Relaxed structures: SnGe4SiN8

In SnGe4SiN8, one Ge atom in 8 (4-fold site) was replaced by Ga or Sb. All runs used one cell of 28 atoms, in which the atoms and the lattice relaxed.

Ga substituting for Ge (4-fold site) in SnGe4SiN8 (C2/m), 1 in 8, spin-polarized, relaxed in PBEsol (VASP):
28
Lattice="0 -5.8507 0 -5.0836 2.9253 -0.0003 -3.3895 0 -9.6695" pbc="T T T"
Sn -3.387 0 -9.654
Ga -5.095 -2.925 -9.035
N -4.237 -4.501 -8.284
N -6.872 -2.925 -8.32
N -4.237 -1.35 -8.284
N -6.722 0 -8.343
Ge -2.547 -4.403 -7.265
Ge -2.547 -1.448 -7.265
Si -5.06 0 -7.259
N -3.316 -2.925 -6.165
N -5.918 -1.374 -6.185
N -5.918 1.374 -6.185
N -3.44 0 -6.123
Ge -5.068 -2.925 -5.49
Sn -1.696 -2.925 -4.84
Ge -3.41 0 -4.2
N -2.562 -4.31 -3.498
N -5.034 -2.925 -3.502
N -2.562 -1.541 -3.498
N -5.152 0 -3.519
Ge -0.858 -4.379 -2.416
Si -3.376 -2.925 -2.419
Ge -0.858 -1.472 -2.416
N -1.754 -2.925 -1.397
N -4.224 -1.548 -1.349
N -1.622 0 -1.319
N -4.224 1.548 -1.349
Ge -3.369 0 -0.634

Sb substituting for Ge (4-fold site) in SnGe4SiN8 (C2/m), 1 in 8, relaxed in PBEsol (VASP):
28
Lattice="0 -5.9139 0 -5.0785 2.9569 -0.0311 -3.4448 0 -9.8871" pbc="T T T"
Sb -5.016 -2.957 -9.284
N -6.897 -2.957 -8.529
N -6.764 0 -8.51
N -4.224 -4.634 -8.403
N -4.224 -1.28 -8.403
Ge -7.627 -1.487 -7.407
Ge -7.627 1.487 -7.407
Si -5.079 0 -7.347
N -3.342 -2.957 -6.295
N -5.941 -1.389 -6.322
N -3.445 0 -6.261
N -5.941 1.389 -6.322
Ge -5.092 -2.957 -5.623
Sn -1.735 -2.957 -4.934
Ge -3.434 0 -4.31
N -2.601 -4.364 -3.606
N -5.07 -2.957 -3.61
N -2.601 -1.55 -3.606
N -5.182 0 -3.639
Si -3.444 -2.957 -2.556
Ge -0.897 -4.439 -2.515
Ge -0.897 -1.475 -2.515
N -1.837 -2.957 -1.597
N -4.277 -1.565 -1.415
N -4.277 1.565 -1.415
N -1.646 0 -1.346
Ge -3.42 0 -0.699
Sn -5.066 -2.957 -0.035
